Relaxed structures: AuAlTe2

Films of AuAlTe2 with (11-20) faces were cut to different thicknesses. Each has the bulk's composition, and bare surfaces. Indices refer to the conventional cell of the ordered crystal (P3m1). The in-plane lattice was held at the bulk's, and all atoms relaxed.

The (11-20) surface of AuAlTe2 (P3m1), 4.4 Å film, relaxed in PBEsol:
8
Lattice="7.121 0 0 0 7.6692 0 0 0 15.2122" pbc="T T F"
Te 2.681 7.145 5.852
Te 6.253 4.263 6.768
Al 0.599 6.335 7.258
Au 2.929 1.43 7.556
Au 2.929 5.264 7.656
Al 0.599 2.501 7.954
Te 6.253 0.428 8.445
Te 2.681 3.31 9.36

The (11-20) surface of AuAlTe2 (P3m1), 6.6 Å film, relaxed in PBEsol:
12
Lattice="7.121 0 0 0 7.6692 0 0 0 17.4244" pbc="T T F"
Te 2.738 7.538 6.056
Te 6.04 4.438 6.618
Au 3.203 5.194 7.191
Al 0.769 6.274 7.16
Au 3.013 0.245 8.712
Te 6.392 0.336 8.712
Te 2.576 3.113 8.712
Al 7.025 3.102 8.712
Au 3.203 5.194 10.234
Al 0.769 6.274 10.265
Te 6.04 4.438 10.806
Te 2.738 7.538 11.369

The (11-20) surface of AuAlTe2 (P3m1), 8.8 Å film, relaxed in PBEsol:
16
Lattice="7.121 0 0 0 7.6692 0 0 0 19.6366" pbc="T T F"
Te 2.729 7.386 5.778
Te 6.143 4.626 6.867
Au 3.253 5.219 7.287
Al 0.901 6.463 7.335
Au 2.957 0.185 8.429
Te 6.254 0.543 8.591
Te 2.675 3.098 8.74
Al 0.01 3.158 8.795
Al 0.01 6.993 10.842
Te 2.675 6.932 10.897
Te 6.254 4.378 11.045
Au 2.957 4.019 11.208
Au 3.253 1.384 12.35
Al 0.901 2.628 12.302
Te 6.143 0.791 12.77
Te 2.729 3.551 13.858
